Relaxed structures: CaPtIn2

In CaPtIn2, a fraction x of the Pt atoms was replaced by Ag. Every composition used one cell of 8 atoms with 2 of these sites, and the atoms and the lattice relaxed.

CaPtIn2 (Cmcm), relaxed in r2SCAN (our DFT code):
{"group": "Cmcm", "cell": {"a": 4.427, "b": 10.488, "c": 7.815}, "sites": [["Ca", "4c", 0, 0.067, 0.75], ["In", "8f", 0, 0.3553, 0.5518], ["Pt", "4c", 0, 0.2165, 0.25]]}

CaPtIn2 (Cmcm), relaxed in PBEsol (our DFT code):
{"group": "Cmcm", "cell": {"a": 4.395, "b": 10.39, "c": 7.762}, "sites": [["Ca", "4c", 0, 0.0681, 0.75], ["In", "8f", 0, 0.3566, 0.5516], ["Pt", "4c", 0, 0.2164, 0.25]]}

CaPtIn2 (Cmcm), relaxed in SG4 (VASP):
{"group": "Cmcm", "cell": {"a": 4.397, "b": 10.417, "c": 7.758}, "sites": [["Ca", "4c", 0, 0.0679, 0.75], ["In", "8f", 0, 0.3563, 0.5518], ["Pt", "4c", 0, 0.2165, 0.25]]}

CaPtIn2 (Cmcm), relaxed in HSE06 (our DFT code):
{"group": "Cmcm", "cell": {"a": 4.441, "b": 10.436, "c": 7.873}, "sites": [["Ca", "4c", 0, 0.0665, 0.75], ["In", "8f", 0, 0.3545, 0.5526], ["Pt", "4c", 0, 0.2171, 0.25]]}

Ca2AgPtIn4 (Amm2), relaxed in PBEsol (our DFT code):
{"group": "Amm2", "cell": {"a": 7.66, "b": 4.479, "c": 10.576}, "sites": [["Ag", "2b", 0.5, 0, 0.7851], ["Ca", "2a", 0, 0, 0.9294], ["Ca", "2b", 0.5, 0, 0.0717], ["In", "4c", 0.1943, 0, 0.6394], ["In", "4c", 0.2972, 0, 0.3608], ["Pt", "2a", 0, 0, 0.2134]]}

Ca2AgPtIn4 (Amm2), relaxed in SG4 (VASP):
{"group": "Amm2", "cell": {"a": 7.672, "b": 4.482, "c": 10.59}, "sites": [["Ag", "2b", 0.5, 0, 0.7846], ["Ca", "2a", 0, 0, 0.9299], ["Ca", "2b", 0.5, 0, 0.0711], ["In", "4c", 0.194, 0, 0.6399], ["In", "4c", 0.2973, 0, 0.3604], ["Pt", "2a", 0, 0, 0.2138]]}

Ca2AgPtIn4 (Amm2), relaxed in HSE06 (our DFT code):
{"group": "Amm2", "cell": {"a": 7.794, "b": 4.548, "c": 10.625}, "sites": [["Ag", "2b", 0.5, 0, 0.7836], ["Ca", "2a", 0, 0, 0.931], ["Ca", "2b", 0.5, 0, 0.0704], ["In", "4c", 0.1918, 0, 0.6419], ["In", "4c", 0.2963, 0, 0.3585], ["Pt", "2a", 0, 0, 0.2142]]}

CaAgIn2 (Cmcm), relaxed in PBEsol (our DFT code):
{"group": "Cmcm", "cell": {"a": 4.635, "b": 10.766, "c": 7.496}, "sites": [["Ag", "4c", 0, 0.2088, 0.25], ["Ca", "4c", 0, 0.0785, 0.75], ["In", "8f", 0, 0.3661, 0.5517]]}

CaAgIn2 (Cmcm), relaxed in HSE06 (our DFT code):
{"group": "Cmcm", "cell": {"a": 4.701, "b": 10.983, "c": 7.591}, "sites": [["Ag", "4c", 0, 0.2099, 0.25], ["Ca", "4c", 0, 0.0779, 0.75], ["In", "8f", 0, 0.3659, 0.5527]]}
